Relaxed structures: LiLuNiSn

Biaxial strain was applied to LiLuNiSn in the (001) plane. Positive strain is tensile. The atoms and the rest of the lattice relaxed, so that the only stress is the imposed one.

LiLuNiSn (F-43m), relaxed in OFR2 (VASP):
{"group": "F-43m", "cell": {"a": 6.386}, "sites": [["Li", "4a", 0, 0, 0], ["Lu", "4c", 0.25, 0.25, 0.25], ["Ni", "4b", 0, 0, 0.5], ["Sn", "4d", 0.25, 0.25, 0.75]]}

LiLuNiSn (F-43m), -2% biaxial strain in the (001) plane, relaxed in HSE06 (our DFT code):
{"group": "I-4m2", "cell": {"a": 4.461, "c": 6.534}, "sites": [["Li", "2a", 0, 0, 0], ["Lu", "2d", 0, 0.5, 0.75], ["Ni", "2b", 0, 0, 0.5], ["Sn", "2c", 0, 0.5, 0.25]]}

LiLuNiSn (F-43m), -2% biaxial strain in the (001) plane, relaxed in PBEsol (VASP):
{"group": "I-4m2", "cell": {"a": 4.42, "c": 6.477}, "sites": [["Li", "2a", 0, 0, 0], ["Lu", "2d", 0, 0.5, 0.75], ["Ni", "2b", 0, 0, 0.5], ["Sn", "2c", 0, 0.5, 0.25]]}

LiLuNiSn (F-43m), -2% biaxial strain in the (001) plane, relaxed in r2SCAN (our DFT code):
{"group": "I-4m2", "cell": {"a": 4.449, "c": 6.515}, "sites": [["Li", "2a", 0, 0, 0], ["Lu", "2d", 0, 0.5, 0.75], ["Ni", "2b", 0, 0, 0.5], ["Sn", "2c", 0, 0.5, 0.25]]}

LiLuNiSn (F-43m), -2% biaxial strain in the (001) plane, relaxed in LDA (our DFT code):
{"group": "I-4m2", "cell": {"a": 4.36, "c": 6.389}, "sites": [["Li", "2a", 0, 0, 0], ["Lu", "2d", 0, 0.5, 0.75], ["Ni", "2b", 0, 0, 0.5], ["Sn", "2c", 0, 0.5, 0.25]]}

LiLuNiSn (F-43m), -2% biaxial strain in the (001) plane, relaxed in OFR2 (VASP):
{"group": "I-4m2", "cell": {"a": 4.425, "c": 6.484}, "sites": [["Li", "2a", 0, 0, 0], ["Lu", "2d", 0, 0.5, 0.75], ["Ni", "2b", 0, 0, 0.5], ["Sn", "2c", 0, 0.5, 0.25]]}

LiLuNiSn (F-43m), -1% biaxial strain in the (001) plane, relaxed in HSE06 (our DFT code):
{"group": "I-4m2", "cell": {"a": 4.507, "c": 6.484}, "sites": [["Li", "2a", 0, 0, 0], ["Lu", "2d", 0, 0.5, 0.75], ["Ni", "2b", 0, 0, 0.5], ["Sn", "2c", 0, 0.5, 0.25]]}

LiLuNiSn (F-43m), -1% biaxial strain in the (001) plane, relaxed in PBEsol (VASP):
{"group": "I-4m2", "cell": {"a": 4.465, "c": 6.427}, "sites": [["Li", "2a", 0, 0, 0], ["Lu", "2d", 0, 0.5, 0.75], ["Ni", "2b", 0, 0, 0.5], ["Sn", "2c", 0, 0.5, 0.25]]}

LiLuNiSn (F-43m), -1% biaxial strain in the (001) plane, relaxed in r2SCAN (our DFT code):
{"group": "I-4m2", "cell": {"a": 4.494, "c": 6.466}, "sites": [["Li", "2a", 0, 0, 0], ["Lu", "2d", 0, 0.5, 0.75], ["Ni", "2b", 0, 0, 0.5], ["Sn", "2c", 0, 0.5, 0.25]]}

LiLuNiSn (F-43m), -1% biaxial strain in the (001) plane, relaxed in LDA (our DFT code):
{"group": "I-4m2", "cell": {"a": 4.405, "c": 6.339}, "sites": [["Li", "2a", 0, 0, 0], ["Lu", "2d", 0, 0.5, 0.75], ["Ni", "2b", 0, 0, 0.5], ["Sn", "2c", 0, 0.5, 0.25]]}

LiLuNiSn (F-43m), -1% biaxial strain in the (001) plane, relaxed in OFR2 (VASP):
{"group": "I-4m2", "cell": {"a": 4.47, "c": 6.434}, "sites": [["Li", "2a", 0, 0, 0], ["Lu", "2d", 0, 0.5, 0.75], ["Ni", "2b", 0, 0, 0.5], ["Sn", "2c", 0, 0.5, 0.25]]}

LiLuNiSn (F-43m), +1% biaxial strain in the (001) plane, relaxed in HSE06 (our DFT code):
{"group": "I-4m2", "cell": {"a": 4.598, "c": 6.395}, "sites": [["Li", "2a", 0, 0, 0], ["Lu", "2d", 0, 0.5, 0.75], ["Ni", "2b", 0, 0, 0.5], ["Sn", "2c", 0, 0.5, 0.25]]}

LiLuNiSn (F-43m), +1% biaxial strain in the (001) plane, relaxed in PBEsol (VASP):
{"group": "I-4m2", "cell": {"a": 4.555, "c": 6.335}, "sites": [["Li", "2a", 0, 0, 0], ["Lu", "2c", 0, 0.5, 0.25], ["Ni", "2b", 0, 0, 0.5], ["Sn", "2d", 0, 0.5, 0.75]]}

LiLuNiSn (F-43m), +1% biaxial strain in the (001) plane, relaxed in r2SCAN (our DFT code):
{"group": "I-4m2", "cell": {"a": 4.585, "c": 6.377}, "sites": [["Li", "2a", 0, 0, 0], ["Lu", "2c", 0, 0.5, 0.25], ["Ni", "2b", 0, 0, 0.5], ["Sn", "2d", 0, 0.5, 0.75]]}

LiLuNiSn (F-43m), +1% biaxial strain in the (001) plane, relaxed in LDA (our DFT code):
{"group": "I-4m2", "cell": {"a": 4.494, "c": 6.248}, "sites": [["Li", "2a", 0, 0, 0], ["Lu", "2d", 0, 0.5, 0.75], ["Ni", "2b", 0, 0, 0.5], ["Sn", "2c", 0, 0.5, 0.25]]}

LiLuNiSn (F-43m), +1% biaxial strain in the (001) plane, relaxed in OFR2 (VASP):
{"group": "I-4m2", "cell": {"a": 4.561, "c": 6.339}, "sites": [["Li", "2a", 0, 0, 0], ["Lu", "2d", 0, 0.5, 0.75], ["Ni", "2b", 0, 0, 0.5], ["Sn", "2c", 0, 0.5, 0.25]]}

LiLuNiSn (F-43m), +2% biaxial strain in the (001) plane, relaxed in HSE06 (our DFT code):
{"group": "I-4m2", "cell": {"a": 4.643, "c": 6.355}, "sites": [["Li", "2a", 0, 0, 0], ["Lu", "2d", 0, 0.5, 0.75], ["Ni", "2b", 0, 0, 0.5], ["Sn", "2c", 0, 0.5, 0.25]]}

LiLuNiSn (F-43m), +2% biaxial strain in the (001) plane, relaxed in PBEsol (VASP):
{"group": "I-4m2", "cell": {"a": 4.601, "c": 6.294}, "sites": [["Li", "2a", 0, 0, 0], ["Lu", "2d", 0, 0.5, 0.75], ["Ni", "2b", 0, 0, 0.5], ["Sn", "2c", 0, 0.5, 0.25]]}

LiLuNiSn (F-43m), +2% biaxial strain in the (001) plane, relaxed in r2SCAN (our DFT code):
{"group": "I-4m2", "cell": {"a": 4.63, "c": 6.337}, "sites": [["Li", "2a", 0, 0, 0], ["Lu", "2d", 0, 0.5, 0.75], ["Ni", "2b", 0, 0, 0.5], ["Sn", "2c", 0, 0.5, 0.25]]}

LiLuNiSn (F-43m), +2% biaxial strain in the (001) plane, relaxed in LDA (our DFT code):
{"group": "I-4m2", "cell": {"a": 4.538, "c": 6.208}, "sites": [["Li", "2a", 0, 0, 0], ["Lu", "2d", 0, 0.5, 0.75], ["Ni", "2b", 0, 0, 0.5], ["Sn", "2c", 0, 0.5, 0.25]]}

LiLuNiSn (F-43m), +2% biaxial strain in the (001) plane, relaxed in OFR2 (VASP):
{"group": "I-4m2", "cell": {"a": 4.606, "c": 6.299}, "sites": [["Li", "2a", 0, 0, 0], ["Lu", "2d", 0, 0.5, 0.75], ["Ni", "2b", 0, 0, 0.5], ["Sn", "2c", 0, 0.5, 0.25]]}

LiLuNiSn (F-43m), +2% biaxial strain in the (001) plane, other dimensions held, relaxed in HSE06 (our DFT code):
{"group": "I-4m2", "cell": {"a": 4.643, "c": 6.438}, "sites": [["Li", "2a", 0, 0, 0], ["Lu", "2d", 0, 0.5, 0.75], ["Ni", "2b", 0, 0, 0.5], ["Sn", "2c", 0, 0.5, 0.25]]}

LiLuNiSn (F-43m), +2% biaxial strain in the (001) plane, other dimensions held, relaxed in PBEsol (VASP):
{"group": "I-4m2", "cell": {"a": 4.601, "c": 6.379}, "sites": [["Li", "2a", 0, 0, 0], ["Lu", "2d", 0, 0.5, 0.75], ["Ni", "2b", 0, 0, 0.5], ["Sn", "2c", 0, 0.5, 0.25]]}

LiLuNiSn (F-43m), +2% biaxial strain in the (001) plane, other dimensions held, relaxed in r2SCAN (our DFT code):
{"group": "I-4m2", "cell": {"a": 4.63, "c": 6.42}, "sites": [["Li", "2a", 0, 0, 0], ["Lu", "2d", 0, 0.5, 0.75], ["Ni", "2b", 0, 0, 0.5], ["Sn", "2c", 0, 0.5, 0.25]]}

LiLuNiSn (F-43m), +2% biaxial strain in the (001) plane, other dimensions held, relaxed in LDA (our DFT code):
{"group": "I-4m2", "cell": {"a": 4.538, "c": 6.292}, "sites": [["Li", "2a", 0, 0, 0], ["Lu", "2d", 0, 0.5, 0.75], ["Ni", "2b", 0, 0, 0.5], ["Sn", "2c", 0, 0.5, 0.25]]}

LiLuNiSn (F-43m), +2% biaxial strain in the (001) plane, other dimensions held, relaxed in OFR2 (VASP):
{"group": "I-4m2", "cell": {"a": 4.606, "c": 6.386}, "sites": [["Li", "2a", 0, 0, 0], ["Lu", "2d", 0, 0.5, 0.75], ["Ni", "2b", 0, 0, 0.5], ["Sn", "2c", 0, 0.5, 0.25]]}
